Relaxed structures: Ga2AlN2P

The amount of Hg in Ga2AlN2P was varied, by putting it in place of one Ga atom (site 2 of 4) in cells of 24 and 12 atoms. In each cell the atoms and the lattice relaxed.

Ga2AlN2P (Cm), relaxed in r2SCAN (VASP):
{"group": "Cm", "cell": {"a": 17.658, "b": 3.386, "c": 5.58, "beta": 90.33}, "sites": [["Al", "2a", 0.2231, 0, 0.9601], ["Al", "2a", 0.2802, 0.5, 0.5525], ["Ga", "2a", 0.0422, 0.5, 0.9758], ["Ga", "2a", 0.1094, 0, 0.5406], ["Ga", "2a", 0.4, 0.5, 0.982], ["Ga", "2a", 0.4432, 0, 0.4829], ["N", "2a", 0.0508, 0.5, 0.6246], ["N", "2a", 0.2259, 0, 0.6287], ["N", "2a", 0.391, 0.5, 0.6187], ["N", "2a", 0.4431, 0, 0.1167], ["P", "2a", 0.108, 0, 0.1299], ["P", "2a", 0.283, 0.5, 0.1374]]}

Ga2AlN2P (Cm), relaxed in WC (SIESTA):
{"group": "Cm", "cell": {"a": 17.74, "b": 3.396, "c": 5.607, "beta": 90.37}, "sites": [["Al", "2a", 0.223, 0, 0.9599], ["Al", "2a", 0.2802, 0.5, 0.5536], ["Ga", "2a", 0.042, 0.5, 0.9759], ["Ga", "2a", 0.1093, 0, 0.5424], ["Ga", "2a", 0.4002, 0.5, 0.9804], ["Ga", "2a", 0.4432, 0, 0.4822], ["N", "2a", 0.0506, 0.5, 0.6247], ["N", "2a", 0.2255, 0, 0.6271], ["N", "2a", 0.3913, 0.5, 0.6179], ["N", "2a", 0.4429, 0, 0.1165], ["P", "2a", 0.1082, 0, 0.1312], ["P", "2a", 0.2834, 0.5, 0.1383]]}

Hg substituting for Ga (site 2 of 4) in Ga2AlN2P (Cm), 12.5% Hg, relaxed in r2SCAN (VASP):
24
Lattice="-0.0026 -3.3817 5.7199 -0.0203 -3.3774 -5.7174 8.8391 1.7198 0.0127" pbc="T T T"
P 1.951 -3.369 -4.945
Ga 7.816 -3.333 -2.975
Al 4.93 -1.672 -2.654
Ga 1.927 -3.368 -2.616
N 6.84 -1.665 -2.448
N 0.898 -5.062 -2.115
N 3.976 -3.326 -2.094
N 0.904 -1.69 -2.105
Al 3.968 -0.012 -0.259
Ga 0.706 -5.066 -0.156
Al 3.899 -3.318 -0.247
Hg 6.972 -1.671 -0.202
Ga 7.073 -5.049 -0.056
Ga 0.734 -1.678 -0.135
P 4.951 -5.038 0.724
N 7.91 -3.514 0.782
P 1.891 -3.395 0.787
N 7.92 0.167 0.772
P 4.849 -1.683 0.947
Ga 7.824 -3.378 2.761
Ga 1.934 -3.382 3.116
Al 4.977 -1.667 3.25
N 3.99 -3.396 3.617
N 6.927 -1.667 3.577

Hg substituting for Ga (site 2 of 4) in Ga2AlN2P (Cm), 12.5% Hg, relaxed in PBEsol (VASP):
24
Lattice="-0.011 -3.3678 5.7131 -0.0137 -3.365 -5.7113 8.8186 1.7156 0.0013" pbc="T T T"
P 1.946 -3.354 -4.938
Ga 7.806 -3.322 -2.989
Al 4.922 -1.665 -2.661
Ga 1.924 -3.354 -2.612
N 6.839 -1.655 -2.462
N 0.897 -5.04 -2.117
N 3.958 -3.307 -2.108
N 0.903 -1.683 -2.105
Al 3.886 -3.288 -0.255
Al 3.957 -0.031 -0.263
Ga 0.694 -5.039 -0.166
Hg 6.939 -1.658 -0.232
Ga 7.066 -5.027 -0.069
Ga 0.726 -1.678 -0.141
P 4.942 -5.018 0.705
N 7.881 -3.484 0.763
P 1.888 -3.384 0.797
N 7.893 0.155 0.756
P 4.852 -1.68 0.971
Ga 7.806 -3.355 2.738
Ga 1.924 -3.368 3.123
Al 4.964 -1.66 3.278
N 3.965 -3.386 3.599
N 6.924 -1.656 3.569

Hg substituting for Ga (site 2 of 4) in Ga2AlN2P (Cm), 12.5% Hg, relaxed in WC (SIESTA):
24
Lattice="-0.0116 -3.383 5.7436 -0.0127 -3.3819 -5.7428 8.8582 1.7232 0.0003" pbc="T T T"
P 1.958 -3.372 -4.969
Ga 7.839 -3.341 -3.004
Al 4.946 -1.674 -2.673
Ga 1.933 -3.37 -2.629
N 6.87 -1.664 -2.479
N 0.898 -5.064 -2.13
N 3.981 -3.326 -2.119
N 0.904 -1.691 -2.117
Al 3.908 -3.305 -0.255
Hg 6.991 -1.666 -0.25
Al 3.981 -0.034 -0.261
Ga 0.697 -5.061 -0.164
Ga 7.088 -5.05 -0.069
Ga 0.727 -1.686 -0.138
P 4.955 -5.044 0.717
N 7.907 -3.494 0.763
P 1.902 -3.397 0.8
N 7.918 0.149 0.756
P 4.887 -1.691 0.969
Ga 7.838 -3.368 2.754
Ga 1.933 -3.383 3.141
Al 4.984 -1.668 3.289
N 3.988 -3.401 3.621
N 6.95 -1.663 3.589

Hg substituting for Ga (site 2 of 4) in Ga2AlN2P (Cm), 25% Hg, relaxed in r2SCAN (VASP):
12
Lattice="0 3.3976 0 0.0538 0 5.8712 8.7565 -1.6988 0.0842" pbc="T T T"
P 1.948 0 0.863
P 4.756 1.699 0.922
N 7.935 0 0.964
Ga 7.793 0 2.887
Ga 1.951 0 3.233
Al 4.933 1.699 3.238
N 6.838 1.699 3.441
N 3.998 0 3.76
N 0.958 1.699 3.766
Al 3.977 0 5.609
Hg 7.001 1.699 5.701
Ga 0.813 1.699 5.751

Hg substituting for Ga (site 2 of 4) in Ga2AlN2P (Cm), 25% Hg, relaxed in PBEsol (VASP):
12
Lattice="0 3.3858 0 0.045 0 5.8738 8.7089 -1.6929 0.0715" pbc="T T T"
P 1.936 0 0.868
N 7.875 0 0.946
P 4.725 1.693 0.932
Ga 7.759 0 2.871
Ga 1.94 0 3.237
Al 4.911 1.693 3.249
N 6.817 1.693 3.437
N 3.969 0 3.746
N 0.95 1.693 3.763
Al 3.949 0 5.598
Ga 0.785 1.693 5.741
Hg 6.942 1.693 5.688

Hg substituting for Ga (site 2 of 4) in Ga2AlN2P (Cm), 25% Hg, relaxed in WC (SIESTA):
12
Lattice="0 3.4015 0 0.042 0 5.9028 8.7336 -1.7007 0.0672" pbc="T T T"
P 1.941 0 0.868
N 7.873 0 0.94
P 4.746 1.701 0.94
Ga 7.781 0 2.884
Ga 1.945 0 3.251
Al 4.924 1.701 3.267
N 6.837 1.701 3.45
N 3.985 0 3.769
N 0.945 1.701 3.779
Al 3.966 0 5.632
Hg 6.966 1.701 5.693
Ga 0.776 1.701 5.774
